Relaxed structures: Ni7Sn

In Ni7Sn, every Sn atom was replaced by Cd, Sb or Pb. Each began in the structure of Ni7Sn, and the atoms and the lattice relaxed within its symmetry.

Ni7Cd (Fm-3m), spin-polarized, relaxed in PBEsol (VASP):
{"group": "Fm-3m", "cell": {"a": 7.143}, "sites": [["Cd", "4b", 0, 0, 0.5], ["Ni", "4a", 0, 0, 0], ["Ni", "24d", 0, 0.25, 0.25]]}

Ni7Sb (Fm-3m), spin-polarized, relaxed in PBEsol (VASP):
{"group": "Fm-3m", "cell": {"a": 7.152}, "sites": [["Ni", "4a", 0, 0, 0], ["Ni", "24d", 0, 0.25, 0.25], ["Sb", "4b", 0, 0, 0.5]]}
